Relaxed structures: Ni8SnAs2

Films of Ni8SnAs2 with (001) faces were cut to different thicknesses. Each has the bulk's composition, and bare surfaces. Indices refer to the conventional cell of the ordered crystal (P-1). The in-plane lattice was held at the bulk's, and all atoms relaxed.

The (001) surface of Ni8SnAs2 (P-1), 6.0 Å film, relaxed in r2SCAN:
11
Lattice="4.4639 0.0077 0 -0.6958 4.9887 0 0 0 17.5903" pbc="T T F"
Ni 1.93 1.18 6.688
As -0.521 4.703 6.722
Ni 1.814 3.775 6.786
Ni -0.334 2.404 7.317
Ni 3.407 0.321 8.655
Sn 1.939 2.376 8.795
Ni 0.471 4.43 8.935
Ni -0.251 2.339 10.274
Ni 2.065 0.976 10.804
As 4.4 0.048 10.869
Ni 1.948 3.571 10.902

The (001) surface of Ni8SnAs2 (P-1), 6.0 Å film, relaxed in PBEsol:
11
Lattice="4.4296 -0.0001 0 -0.6992 4.9737 0 0 0 17.5903" pbc="T T F"
Ni 1.946 1.185 6.68
As -0.518 4.714 6.725
Ni 1.801 3.761 6.786
Ni -0.323 2.397 7.305
Ni 3.383 0.319 8.66
Sn 1.92 2.364 8.795
Ni 0.457 4.41 8.93
Ni -0.267 2.332 10.285
Ni 2.039 0.968 10.804
As 4.358 0.015 10.866
Ni 1.895 3.544 10.911

The (001) surface of Ni8SnAs2 (P-1), 18.0 Å film, relaxed in r2SCAN:
33
Lattice="4.4639 0.0077 0 -0.6958 4.9887 0 0 0 29.6188" pbc="T T F"
Ni 1.903 1.163 6.737
As -0.535 4.682 6.656
Ni 1.814 3.735 6.799
Ni 4.112 2.42 7.317
Ni 3.411 0.359 8.592
Sn 1.888 2.349 8.868
Ni 0.499 4.437 8.872
Ni 4.135 2.322 10.247
As 3.646 4.892 10.673
Ni 2.049 0.908 10.966
Ni 1.769 3.521 11.109
Ni -0.445 3.578 12.523
Ni -0.005 1.171 12.625
As 2.175 2.175 12.9
Ni 1.648 4.795 13.367
Ni 0.848 2.703 14.658
Sn -0.585 4.744 14.809
Ni 3.141 1.803 14.96
Ni 1.645 4.7 16.252
As 1.814 2.331 16.719
Ni 3.994 3.335 16.994
Ni -0.03 0.92 17.096
Ni 2.22 0.985 18.509
Ni 1.94 3.598 18.652
As -0.353 4.603 18.945
Ni -0.146 2.184 19.372
Ni 3.49 0.069 20.747
Sn 2.101 2.157 20.751
Ni 0.578 4.147 21.027
Ni -0.123 2.086 22.301
Ni 2.175 0.771 22.82
Ni 2.086 3.343 22.882
As -0.636 4.805 22.963

The (001) surface of Ni8SnAs2 (P-1), 18.0 Å film, relaxed in PBEsol:
33
Lattice="4.4296 -0.0001 0 -0.6992 4.9737 0 0 0 29.6188" pbc="T T F"
Ni 1.934 1.206 6.73
As -0.509 4.724 6.66
Ni 1.824 3.758 6.802
Ni -0.321 2.443 7.298
Ni 3.413 0.403 8.587
Sn 1.886 2.373 8.871
Ni 0.509 4.453 8.872
Ni -0.32 2.339 10.262
As 3.614 4.895 10.667
Ni 2.045 0.927 10.967
Ni 1.756 3.523 11.118
Ni -0.43 3.594 12.514
Ni 0.003 1.186 12.625
As 2.177 2.18 12.905
Ni 1.639 4.788 13.354
Ni 0.84 2.707 14.647
Sn -0.589 4.729 14.809
Ni 3.11 1.777 14.972
Ni 1.612 4.67 16.265
As 1.773 2.305 16.713
Ni 3.947 3.298 16.994
Ni -0.049 0.89 17.105
Ni 2.194 0.962 18.501
Ni 1.906 3.558 18.652
As -0.363 4.563 18.952
Ni -0.159 2.145 19.357
Ni 3.442 0.032 20.747
Sn 2.064 2.111 20.747
Ni 0.538 4.081 21.031
Ni -0.158 2.042 22.321
Ni 2.127 0.726 22.817
Ni 2.016 3.278 22.889
As 3.76 4.734 22.959
